Relaxed structures: SnTe2

In SnTe2, one Te atom in 16 was replaced by Se, Sb or Bi. All runs used one cell of 24 atoms, in which the atoms and the lattice relaxed.

SnTe2 (C2/m), relaxed in rVV10 (our DFT code):
{"group": "C2/m", "cell": {"a": 7.71, "b": 4.454, "c": 5.735, "beta": 90.27}, "sites": [["Sn", "2b", 0, 0.5, 0], ["Te", "4i", 0.1673, 0, 0.3074]]}

SnTe2 (C2/m), relaxed in r2SCAN+rVV10 (our DFT code):
{"group": "C2/m", "cell": {"a": 7.434, "b": 4.322, "c": 5.751, "beta": 91.77}, "sites": [["Sn", "2b", 0, 0.5, 0], ["Te", "4i", 0.1701, 0, 0.3008]]}

SnTe2 (C2/m), relaxed in LDA (CP2K):
{"group": "C2/m", "cell": {"a": 7.444, "b": 4.302, "c": 5.596, "beta": 90.31}, "sites": [["Sn", "2b", 0, 0.5, 0], ["Te", "4i", 0.1673, 0, 0.3057]]}

Se substituting for Te in SnTe2 (C2/m), 1 in 16, relaxed in rVV10 (our DFT code):
24
Lattice="-4.7619 0 -8.2424 -6.6182 0 6.983 -5.69 8.862 -0.6297" pbc="T T T"
Sn -10.637 7.855 -6.894
Te -9.079 5.559 -5.502
Se -3.587 1.108 -4.88
Te -12.744 7.745 -4.613
Te -7.054 3.332 -3.984
Te -7.055 7.777 -4.039
Sn -11.17 5.494 -3.17
Sn -5.417 1.108 -2.594
Sn -5.48 5.583 -2.54
Te -15.232 7.791 -2.281
Te -9.542 3.286 -1.652
Te -9.524 7.75 -1.717
Te -3.834 3.328 -1.088
Te -13.201 5.504 -0.824
Te -7.505 1.108 -0.197
Te -7.511 5.574 -0.194
Te -1.839 1.108 0.434
Sn -11.612 7.749 0.618
Sn -11.565 3.222 0.719
Sn -5.922 3.328 1.247
Te -10.007 5.518 2.111
Te -4.334 1.108 2.739
Te -7.983 3.301 3.573
Sn -6.391 1.108 5.074

Se substituting for Te in SnTe2 (C2/m), 1 in 16, relaxed in LDA (CP2K):
24
Lattice="-4.6694 0 -7.9774 -6.4342 0 6.7265 -5.5518 8.552 -0.6254" pbc="T T T"
Sn -10.398 7.578 -6.695
Te -8.885 5.363 -5.343
Se -3.504 1.069 -4.724
Te -12.436 7.476 -4.496
Te -6.884 3.214 -3.87
Te -6.89 7.516 -3.923
Sn -10.908 5.298 -3.097
Sn -5.297 1.069 -2.519
Sn -5.356 5.392 -2.472
Te -14.873 7.508 -2.255
Te -9.313 7.475 -1.697
Te -9.321 3.182 -1.63
Te -3.762 3.215 -1.072
Te -12.864 5.304 -0.823
Te -7.31 1.069 -0.209
Te -7.312 5.386 -0.197
Te -1.777 1.069 0.419
Sn -11.32 7.477 0.561
Sn -11.28 3.112 0.657
Sn -5.768 3.213 1.187
Te -9.768 5.327 2.009
Te -4.222 1.069 2.63
Te -7.772 3.174 3.429
Sn -6.209 1.069 4.89

Sb substituting for Te in SnTe2 (C2/m), 1 in 16, relaxed in rVV10 (our DFT code):
24
Lattice="-4.7069 0 -8.3024 -6.599 0 7.065 -5.6529 8.9824 -0.6187" pbc="T T T"
Sn -10.578 7.842 -7.027
Te -9.054 5.552 -5.504
Te -12.636 7.876 -4.652
Te -7.094 7.969 -4.091
Te -6.983 3.352 -4.033
Sn -11.061 5.647 -3.126
Sn -5.368 1.123 -2.571
Sn -5.408 5.581 -2.507
Te -15.132 7.838 -2.336
Te -9.479 3.39 -1.717
Te -9.542 7.838 -1.658
Te -3.89 3.39 -1.04
Te -13.112 5.553 -0.746
Te -7.511 1.123 -0.209
Te -7.459 5.675 -0.127
Te -1.764 1.123 0.457
Sn -11.524 3.386 0.657
Sn -11.56 7.872 0.689
Sn -5.908 3.356 1.308
Te -10 5.676 2.18
Sb -9.751 1.123 2.266
Te -4.305 1.123 2.764
Te -8.04 3.259 3.593
Sn -6.346 1.123 5.157

Sb substituting for Te in SnTe2 (C2/m), 1 in 16, relaxed in r2SCAN+rVV10 (our DFT code):
24
Lattice="-4.6886 0 -8.0388 -6.5767 0 6.8426 -5.6327 8.6782 -0.5981" pbc="T T T"
Sn -10.501 7.595 -6.79
Te -9.037 5.373 -5.318
Te -12.561 7.621 -4.519
Te -6.928 3.226 -3.921
Te -7.028 7.68 -3.937
Sn -11.046 5.449 -3.046
Sn -5.326 1.085 -2.489
Sn -5.414 5.398 -2.448
Te -15.111 7.559 -2.265
Te -9.478 3.289 -1.667
Te -9.538 7.575 -1.592
Te -3.906 3.273 -0.994
Te -13.033 5.381 -0.727
Te -7.461 1.085 -0.177
Te -7.4 5.466 -0.129
Te -1.719 1.085 0.432
Sn -11.445 3.252 0.651
Sn -11.532 7.606 0.676
Sn -5.9 3.241 1.275
Te -9.981 5.475 2.123
Sb -9.805 1.085 2.153
Te -4.325 1.085 2.685
Te -7.972 3.168 3.503
Sn -6.328 1.085 4.989

Sb substituting for Te in SnTe2 (C2/m), 1 in 16, relaxed in LDA (CP2K):
24
Lattice="-4.6193 0 -8.0155 -6.4194 0 6.7887 -5.5194 8.6397 -0.6134" pbc="T T T"
Sn -10.32 7.571 -6.785
Te -8.844 5.362 -5.337
Te -12.342 7.575 -4.523
Te -6.823 3.225 -3.909
Te -6.902 7.63 -3.928
Sn -10.822 5.416 -3.069
Sn -5.241 1.08 -2.496
Sn -5.302 5.384 -2.455
Te -14.782 7.532 -2.291
Te -9.263 3.268 -1.677
Te -9.319 7.548 -1.629
Te -3.8 3.252 -1.016
Te -12.791 5.357 -0.771
Te -7.327 1.08 -0.186
Te -7.271 5.442 -0.157
Te -1.724 1.08 0.423
Sn -11.22 3.228 0.617
Sn -11.288 7.567 0.637
Sn -5.769 3.233 1.251
Sb -9.62 1.08 2.087
Te -9.744 5.437 2.065
Te -4.202 1.08 2.654
Te -7.802 3.17 3.474
Sn -6.179 1.08 4.938

Bi substituting for Te in SnTe2 (C2/m), 1 in 16, relaxed in rVV10 (our DFT code):
24
Lattice="-4.7603 0 -8.3349 -6.6054 0 7.0534 -5.6828 8.9825 -0.6407" pbc="T T T"
Sn -10.694 7.804 -7.102
Te -9.119 5.56 -5.552
Te -12.728 7.867 -4.701
Te -7.045 3.361 -4.06
Te -7.107 7.94 -4.099
Sn -11.108 5.667 -3.169
Sn -5.444 1.123 -2.564
Sn -5.425 5.561 -2.528
Te -15.226 7.831 -2.408
Te -9.543 3.397 -1.768
Te -9.587 7.851 -1.695
Te -3.904 3.377 -1.055
Te -13.185 5.573 -0.805
Te -7.542 1.123 -0.226
Te -7.502 5.655 -0.165
Te -1.775 1.123 0.447
Sn -11.616 3.424 0.592
Sn -11.598 7.871 0.659
Sn -5.915 3.357 1.299
Te -10.042 5.668 2.142
Bi -9.782 1.123 2.204
Te -4.31 1.123 2.754
Te -8.029 3.288 3.595
Sn -6.357 1.123 5.138

Bi substituting for Te in SnTe2 (C2/m), 1 in 16, relaxed in r2SCAN+rVV10 (our DFT code):
24
Lattice="-4.7356 0 -8.031 -6.6334 0 6.8317 -5.6845 8.6871 -0.5996" pbc="T T T"
Sn -10.646 7.561 -6.817
Te -9.125 5.38 -5.314
Te -12.689 7.621 -4.522
Te -7.004 3.238 -3.922
Te -7.06 7.673 -3.92
Sn -11.125 5.477 -3.043
Sn -5.425 1.086 -2.448
Sn -5.44 5.382 -2.444
Te -15.262 7.561 -2.277
Te -9.578 3.298 -1.677
Te -9.631 7.595 -1.581
Te -3.946 3.264 -0.981
Te -13.148 5.401 -0.742
Te -7.517 1.086 -0.18
Te -7.463 5.458 -0.142
Te -1.729 1.086 0.415
Sn -11.595 3.298 0.614
Sn -11.626 7.611 0.682
Sn -5.941 3.247 1.282
Bi -9.872 1.086 2.15
Te -10.074 5.479 2.117
Te -4.367 1.086 2.678
Te -8.009 3.185 3.511
Sn -6.371 1.086 4.976

Bi substituting for Te in SnTe2 (C2/m), 1 in 16, relaxed in LDA (CP2K):
24
Lattice="-4.6447 0 -8.0396 -6.4326 0 6.7964 -5.5386 8.6517 -0.6216" pbc="T T T"
Sn -10.401 7.538 -6.837
Te -8.881 5.369 -5.363
Te -12.398 7.58 -4.543
Te -6.86 3.234 -3.921
Te -6.903 7.623 -3.934
Sn -10.844 5.441 -3.085
Sn -5.294 1.081 -2.473
Sn -5.305 5.374 -2.463
Te -14.844 7.54 -2.322
Te -9.305 3.275 -1.701
Te -9.342 7.567 -1.641
Te -3.803 3.248 -1.019
Te -12.839 5.383 -0.796
Te -7.339 1.081 -0.2
Te -7.301 5.432 -0.175
Te -1.734 1.081 0.42
Sn -11.295 3.277 0.581
Sn -11.31 7.58 0.629
Sn -5.771 3.235 1.25
Bi -9.639 1.081 2.074
Te -9.774 5.446 2.055
Te -4.213 1.081 2.659
Te -7.797 3.191 3.484
Sn -6.199 1.081 4.942
